Crystal record: ScNb2Co5B2 (Cmmm)

The starting structure is that of ScNb2Ru5B2 (Cmmm), with Ru replaced by Co.

VASP relaxed the atoms and the lattice in PBE, with PBE PAW potentials (B, Sc_sv, Co, Nb_pv), a 520 eV cutoff, Gaussian smearing of 0.1 eV and 3×3×9 k-points along the computed cell's own vectors. The spins are collinear and spin–orbit coupling is left out, so no moment has an orbital part. An atom's moment is the part within a sphere round it, so the atoms' moments needn't add up to the cell's.

Computing times, on virtual CPUs of a shared Intel Xeon server
Method | k-points | Work | Runs | Total CPU time
PBE (VASP) | 3×3×9 | 1 cell of 20 atoms, relaxed | 5 | 3.1 h
A total includes any relaxation, mostly from another method's geometry, and further runs for band edges, spin states, other properties or references, whose cells and meshes can differ.

A machine-learned potential finds that the relaxed structure, once disturbed, distorts and gains about 7 meV per atom or more. The PBE formation energy is against the pure elements, each relaxed by the same method, and has no fitted corrections. In a test on known compounds, such values lay typically 0.05 eV per atom from measured enthalpies, and over 0.18 in one case of ten. It doesn't show whether the crystal is stable against other compounds.

The crystal is orthorhombic, Cmmm (No. 65), with a = 12.160 Å, b = 12.300 Å, c = 3.135 Å. These and the sites are of the conventional cell, and the computed one has 20 atoms.

Element | Site | Position | Spin moment in PBE (μB)
B | 4i | 0, 0.3840, 0 | 0.00
B | 4g | 0.1206, 0, 0 | 0.00
Sc | 4i | 0, 0.1745, 0 | 0.00
Co | 2c | 0, 1/2, 1/2 | 0.00
Co | 2d | 0, 0, 1/2 | 0.00
Co | 8q | 0.1046, 0.3303, 1/2 | 0.00
Co | 8q | 0.1769, 0.1016, 1/2 | 0.00
Nb | 4e | 1/4, 1/4, 0 | 0.00
Nb | 4g | 0.3251, 0, 0 | 0.00

Property | Method and value
Net spin moment of the 20-atom cell | PBE gives 0.01 μB
Formation energy | PBE gives −0.393 eV/atom
Volume | PBE gives 11.72 Å³ per atom

In PBE the state given has no atom with a moment of 0.1 μB or more, and no gap or one of under 0.1 eV. Its spins started with sizes of 2.5 μB on Co. The crystal was first relaxed from a start with parallel spins, and two other patterns of signs were then tried at that geometry. Both ended with much the same moments as the first. An order that wasn't tried may lie lower. The relaxation kept the symmetry of the atoms and their starting spins. Any distortions of under 0.02 Å were then averaged out.